Tetragonal MnCrAl from first principles

This crystal was derived from MnFeAl (P4/nmm) by replacing Fe by Cr.

Method
We optimised the atoms and lattice with plane-wave PBEsol in our DFT code, keeping the symmetry. For comparison we relaxed it with the hybrid HSE06 (our DFT code), the machine-learned potential PET-OMat-S and rMS-RPBEl (VASP).

Computing times, on virtual CPUs of a shared AMD EPYC server
Method | k-points | One run
PBEsol (our DFT code) | 13×13×4 | 29 s on 1 CPU
rMS-RPBEl (VASP) | 13×13×4 | not given
r2SCAN (our DFT code) | 13×13×4 | 28 s on 1 CPU
HSE06 (our DFT code) | 11×11×3 | 79 s on 2 CPUs
PET-OMat-S | n/a | under 1 s on 1 CPU
PBEsol+DMFT (w2dynamics) | 18×18×6 | not given
One run is the wall time to compute the 6-atom cell from scratch, at fixed geometry with those k-points, plus any analysis of its bands, orbitals and charges, which differs between methods. DMFT's k-points and times are for primitive cells, which can have fewer atoms, and one run covers its bands and all the iterations of its loop.

The properties listed below are for a state with no moment on Cr or Mn. The formation energy's elemental references include antiferromagnetic fcc Mn. HSE06 tends to make a metal's bands too wide and its moments too large, so a GGA is often nearer to measurement. rMS-RPBEl is a regularised meta-GGA “made simple”, meant for molecules on metals. The density of states is a broadened average over interpolated bands, and can be 20% or more from the value at the Fermi level itself.

Properties
Property | PBEsol | HSE06 | PET-OMat-S | rMS-RPBEl
Formation energy (eV/atom) | −0.193 | 0.785 | −0.200 | −0.082
Volume per atom (Å³) | 11.71 | 11.73 | 12.01 | 11.93
Bulk modulus (GPa) | 211 | 205 | 173 | n/a
Density of states at E_F (states/eV per atom) | 0.83 | 0.59 | n/a | 0.80
Shear modulus (GPa) | 130 | 142 | 111 | n/a
Debye temperature from elasticity (K) | 659 | 686 | 610 | n/a
Highest phonon at Γ (cm⁻¹) | 416 | 441 | 374 | n/a

It has no band gap in PBEsol, and the states at the Fermi level are mainly Mn d and Cr d. It has none in HSE06 either. Dynamical mean-field theory (PBEsol+DMFT in w2dynamics; U = 4.5 eV and J = 0.7 eV on Cr d; U = 6 eV and J = 0.76 eV on Mn d) describes the paramagnet at 600 K. Such results depend on U and J. The paramagnet is a Fermi liquid. It has a mass enhancement of 1.4 and no large unscreened d moment.

Stability
At 0 K, PBEsol finds no imaginary vibration at the zone centre.

Structure
The crystal is tetragonal (P4/nmm). Its primitive cell in POSCAR format:
MnCrAl
1.0
2.8516 0 0
0 2.8516 0
0 0 8.6403
Al Mn Cr
2 2 2
Direct
0.5 0 0.7528
0 0.5 0.2472
0.5 0 0.0721
0 0.5 0.9279
0.5 0 0.4344
0 0.5 0.5656